Relaxed structures: SnS2

In SnS2, one Sn atom in 8 was replaced by Li, As or Se. All runs used one cell of 24 atoms, in which the atoms and the lattice relaxed.

SnS2 (I41/amd), relaxed in PBEsol0+SOC (our DFT code):
{"group": "I4_1/amd", "origin": 2, "cell": {"a": 7.283, "c": 10.297}, "sites": [["S", "16h", 0, 0.0055, 0.7527], ["Sn", "8c", 0, 0, 0]]}

SnS2 (started in I41/amd), relaxed in HSE06 (our DFT code):
{"group": "Fd-3m", "origin": 2, "cell": {"a": 10.424}, "sites": [["S", "32e", 0.0038, 0.0038, 0.2462], ["Sn", "16c", 0, 0, 0]]}

Li substituting for Sn in SnS2 (I41/amd), 1 in 8, relaxed in r2SCAN (our DFT code):
{"group": "P2/m", "cell": {"a": 7.268, "b": 7.33, "c": 10.652, "beta": 92.49}, "sites": [["Li", "1g", 0.5, 0, 0.5], ["S", "2m", 0.011, 0, 0.2559], ["S", "2m", 0.4773, 0, 0.7357], ["S", "2n", 0.0118, 0.5, 0.2399], ["S", "2n", 0.486, 0.5, 0.7585], ["S", "4o", 0.2313, 0.2577, 0.5137], ["S", "4o", 0.2509, 0.2522, 0.9957], ["Sn", "1b", 0, 0.5, 0], ["Sn", "1c", 0, 0, 0.5], ["Sn", "1e", 0.5, 0.5, 0], ["Sn", "4o", 0.2371, 0.2492, 0.7523]]}

Li substituting for Sn in SnS2 (I41/amd), 1 in 8, relaxed in PBEsol (our DFT code):
{"group": "P2/m", "cell": {"a": 7.139, "b": 7.273, "c": 10.532, "beta": 91.86}, "sites": [["Li", "1g", 0.5, 0, 0.5], ["S", "2m", 0.0126, 0, 0.2545], ["S", "2m", 0.4875, 0, 0.7352], ["S", "2n", 0.0132, 0.5, 0.2422], ["S", "2n", 0.4957, 0.5, 0.7557], ["S", "4o", 0.2344, 0.2614, 0.509], ["S", "4o", 0.2512, 0.2481, 0.9958], ["Sn", "1b", 0, 0.5, 0], ["Sn", "1c", 0, 0, 0.5], ["Sn", "1e", 0.5, 0.5, 0], ["Sn", "4o", 0.2418, 0.2493, 0.7497]]}

Li substituting for Sn in SnS2 (I41/amd), 1 in 8, relaxed in r2SCAN+rVV10 (our DFT code):
{"group": "P2/m", "cell": {"a": 7.169, "b": 7.289, "c": 10.512, "beta": 91.67}, "sites": [["Li", "1g", 0.5, 0, 0.5], ["S", "2m", 0.0093, 0, 0.2539], ["S", "2m", 0.4883, 0, 0.7377], ["S", "2n", 0.0094, 0.5, 0.2424], ["S", "2n", 0.4953, 0.5, 0.7553], ["S", "4o", 0.2361, 0.2588, 0.5084], ["S", "4o", 0.2511, 0.2498, 0.9961], ["Sn", "1b", 0, 0.5, 0], ["Sn", "1c", 0, 0, 0.5], ["Sn", "1e", 0.5, 0.5, 0], ["Sn", "4o", 0.2436, 0.249, 0.7495]]}

Li substituting for Sn in SnS2 (I41/amd), 1 in 8, relaxed in rev-vdW-DF2 (CP2K):
{"group": "P2/m", "cell": {"a": 7.226, "b": 7.417, "c": 10.512, "beta": 90.81}, "sites": [["Li", "1d", 0.5, 0, 0], ["S", "2m", 0.0024, 0, 0.2492], ["S", "2m", 0.4939, 0, 0.2397], ["S", "2n", 0.0009, 0.5, 0.2533], ["S", "2n", 0.4888, 0.5, 0.2496], ["S", "4o", 0.2452, 0.2586, 0.0013], ["S", "4o", 0.2514, 0.2476, 0.5036], ["Sn", "1a", 0, 0, 0], ["Sn", "1f", 0, 0.5, 0.5], ["Sn", "1h", 0.5, 0.5, 0.5], ["Sn", "4o", 0.2577, 0.2487, 0.757]]}

As substituting for Sn in SnS2 (I41/amd), 1 in 8, relaxed in r2SCAN (our DFT code):
{"group": "P2/m", "cell": {"a": 7.307, "b": 7.368, "c": 10.372, "beta": 90.77}, "sites": [["As", "1d", 0.5, 0, 0], ["S", "2m", 0.0084, 0, 0.7526], ["S", "2m", 0.4987, 0, 0.2416], ["S", "2n", 0.0093, 0.5, 0.7491], ["S", "2n", 0.4995, 0.5, 0.2515], ["S", "4o", 0.2507, 0.2543, 0.5034], ["S", "4o", 0.2566, 0.2404, 0.0003], ["Sn", "1a", 0, 0, 0], ["Sn", "1f", 0, 0.5, 0.5], ["Sn", "1h", 0.5, 0.5, 0.5], ["Sn", "4o", 0.2555, 0.2496, 0.7522]]}

As substituting for Sn in SnS2 (I41/amd), 1 in 8, relaxed in PBEsol (our DFT code):
{"group": "P2/m", "cell": {"a": 7.244, "b": 7.319, "c": 10.275, "beta": 90.93}, "sites": [["As", "1d", 0.5, 0, 0], ["S", "2m", 0.0064, 0, 0.7509], ["S", "2m", 0.4943, 0, 0.242], ["S", "2n", 0.0075, 0.5, 0.751], ["S", "2n", 0.4954, 0.5, 0.2497], ["S", "4o", 0.2509, 0.2514, 0.502], ["S", "4o", 0.2582, 0.2422, 0.0025], ["Sn", "1a", 0, 0, 0], ["Sn", "1f", 0, 0.5, 0.5], ["Sn", "1h", 0.5, 0.5, 0.5], ["Sn", "4o", 0.2566, 0.2497, 0.7525]]}

As substituting for Sn in SnS2 (I41/amd), 1 in 8, relaxed in r2SCAN+rVV10 (our DFT code):
{"group": "P2/m", "cell": {"a": 7.255, "b": 7.317, "c": 10.297, "beta": 90.79}, "sites": [["As", "1d", 0.5, 0, 0], ["S", "2m", 0.0064, 0, 0.7514], ["S", "2m", 0.4961, 0, 0.2425], ["S", "2n", 0.0073, 0.5, 0.7503], ["S", "2n", 0.4972, 0.5, 0.2504], ["S", "4o", 0.2508, 0.2521, 0.5023], ["S", "4o", 0.2568, 0.2425, 0.0015], ["Sn", "1a", 0, 0, 0], ["Sn", "1f", 0, 0.5, 0.5], ["Sn", "1h", 0.5, 0.5, 0.5], ["Sn", "4o", 0.2557, 0.2496, 0.7522]]}

As substituting for Sn in SnS2 (I41/amd), 1 in 8, relaxed in HSE06 (our DFT code):
{"group": "P2/m", "cell": {"a": 7.289, "b": 7.357, "c": 10.366, "beta": 90.82}, "sites": [["As", "1d", 0.5, 0, 0], ["S", "2m", 0.0099, 0, 0.7534], ["S", "2m", 0.4999, 0, 0.2401], ["S", "2n", 0.0107, 0.5, 0.7483], ["S", "2n", 0.4992, 0.5, 0.7479], ["S", "4o", 0.2508, 0.2557, 0.5044], ["S", "4o", 0.257, 0.2381, 0.9997], ["Sn", "1a", 0, 0, 0], ["Sn", "1f", 0, 0.5, 0.5], ["Sn", "1h", 0.5, 0.5, 0.5], ["Sn", "4o", 0.2555, 0.2497, 0.7522]]}

As substituting for Sn in SnS2 (I41/amd), 1 in 8, relaxed in rev-vdW-DF2 (CP2K):
{"group": "P2/m", "cell": {"a": 7.357, "b": 7.438, "c": 10.444, "beta": 90.98}, "sites": [["As", "1d", 0.5, 0, 0], ["S", "2m", 0.005, 0, 0.7502], ["S", "2m", 0.4925, 0, 0.2427], ["S", "2n", 0.0062, 0.5, 0.7518], ["S", "2n", 0.4934, 0.5, 0.2489], ["S", "4o", 0.2509, 0.2499, 0.5013], ["S", "4o", 0.2583, 0.244, 0.0032], ["Sn", "1a", 0, 0, 0], ["Sn", "1f", 0, 0.5, 0.5], ["Sn", "1h", 0.5, 0.5, 0.5], ["Sn", "4o", 0.2572, 0.2496, 0.7529]]}

Se substituting for Sn in SnS2 (I41/amd), 1 in 8, relaxed in r2SCAN (our DFT code):
{"group": "P2/m", "cell": {"a": 7.337, "b": 7.378, "c": 10.385, "beta": 90.49}, "sites": [["S", "2m", 0.0082, 0, 0.7525], ["S", "2m", 0.4988, 0, 0.7553], ["S", "2n", 0.0082, 0.5, 0.7486], ["S", "2n", 0.4979, 0.5, 0.7479], ["S", "4o", 0.2503, 0.2552, 0.5032], ["S", "4o", 0.2532, 0.2431, 0.9991], ["Se", "1d", 0.5, 0, 0], ["Sn", "1a", 0, 0, 0], ["Sn", "1f", 0, 0.5, 0.5], ["Sn", "1h", 0.5, 0.5, 0.5], ["Sn", "4o", 0.2537, 0.2497, 0.7515]]}

Se substituting for Sn in SnS2 (I41/amd), 1 in 8, relaxed in PBEsol (our DFT code):
{"group": "P2/m", "cell": {"a": 7.268, "b": 7.327, "c": 10.286, "beta": 90.7}, "sites": [["S", "2m", 0.0064, 0, 0.7509], ["S", "2m", 0.4964, 0, 0.2448], ["S", "2n", 0.0064, 0.5, 0.7506], ["S", "2n", 0.4977, 0.5, 0.2503], ["S", "4o", 0.2504, 0.2522, 0.5018], ["S", "4o", 0.2552, 0.2449, 0.0015], ["Se", "1d", 0.5, 0, 0], ["Sn", "1a", 0, 0, 0], ["Sn", "1f", 0, 0.5, 0.5], ["Sn", "1h", 0.5, 0.5, 0.5], ["Sn", "4o", 0.2552, 0.2497, 0.752]]}

Se substituting for Sn in SnS2 (I41/amd), 1 in 8, relaxed in r2SCAN+rVV10 (our DFT code):
{"group": "P2/m", "cell": {"a": 7.282, "b": 7.328, "c": 10.308, "beta": 90.54}, "sites": [["S", "2m", 0.0063, 0, 0.7513], ["S", "2m", 0.4983, 0, 0.2457], ["S", "2n", 0.0063, 0.5, 0.7499], ["S", "2n", 0.4995, 0.5, 0.251], ["S", "4o", 0.2504, 0.2529, 0.5021], ["S", "4o", 0.2535, 0.2453, 0.0005], ["Se", "1d", 0.5, 0, 0], ["Sn", "1a", 0, 0, 0], ["Sn", "1f", 0, 0.5, 0.5], ["Sn", "1h", 0.5, 0.5, 0.5], ["Sn", "4o", 0.2542, 0.2497, 0.7517]]}

Se substituting for Sn in SnS2 (I41/amd), 1 in 8, relaxed in PBEsol0+SOC (our DFT code):
{"group": "P2/m", "cell": {"a": 7.223, "b": 7.28, "c": 10.244, "beta": 90.68}, "sites": [["S", "2m", 0.0082, 0, 0.7523], ["S", "2m", 0.4988, 0, 0.2434], ["S", "2n", 0.0082, 0.5, 0.7491], ["S", "2n", 0.4999, 0.5, 0.2516], ["S", "4o", 0.2504, 0.2542, 0.5031], ["S", "4o", 0.2551, 0.2428, 0.0001], ["Se", "1d", 0.5, 0, 0], ["Sn", "1a", 0, 0, 0], ["Sn", "1f", 0, 0.5, 0.5], ["Sn", "1h", 0.5, 0.5, 0.5], ["Sn", "4o", 0.2549, 0.2498, 0.752]]}

Se substituting for Sn in SnS2 (I41/amd), 1 in 8, relaxed in HSE06 (our DFT code):
{"group": "P2/m", "cell": {"a": 7.317, "b": 7.366, "c": 10.376, "beta": 90.58}, "sites": [["S", "2m", 0.0098, 0, 0.7535], ["S", "2m", 0.4979, 0, 0.7574], ["S", "2n", 0.0099, 0.5, 0.7478], ["S", "2n", 0.4971, 0.5, 0.7472], ["S", "4o", 0.2504, 0.2565, 0.5042], ["S", "4o", 0.2545, 0.2407, 0.9985], ["Se", "1d", 0.5, 0, 0], ["Sn", "1a", 0, 0, 0], ["Sn", "1f", 0, 0.5, 0.5], ["Sn", "1h", 0.5, 0.5, 0.5], ["Sn", "4o", 0.2542, 0.2498, 0.7518]]}

Se substituting for Sn in SnS2 (I41/amd), 1 in 8, relaxed in rev-vdW-DF2 (CP2K):
{"group": "P2/m", "cell": {"a": 7.377, "b": 7.448, "c": 10.447, "beta": 90.83}, "sites": [["S", "2m", 0.0056, 0, 0.7501], ["S", "2m", 0.4936, 0, 0.2453], ["S", "2n", 0.0055, 0.5, 0.7516], ["S", "2n", 0.495, 0.5, 0.2492], ["S", "4o", 0.2506, 0.2507, 0.5012], ["S", "4o", 0.2556, 0.2466, 0.0028], ["Se", "1d", 0.5, 0, 0], ["Sn", "1a", 0, 0, 0], ["Sn", "1f", 0, 0.5, 0.5], ["Sn", "1h", 0.5, 0.5, 0.5], ["Sn", "4o", 0.2564, 0.2497, 0.7526]]}
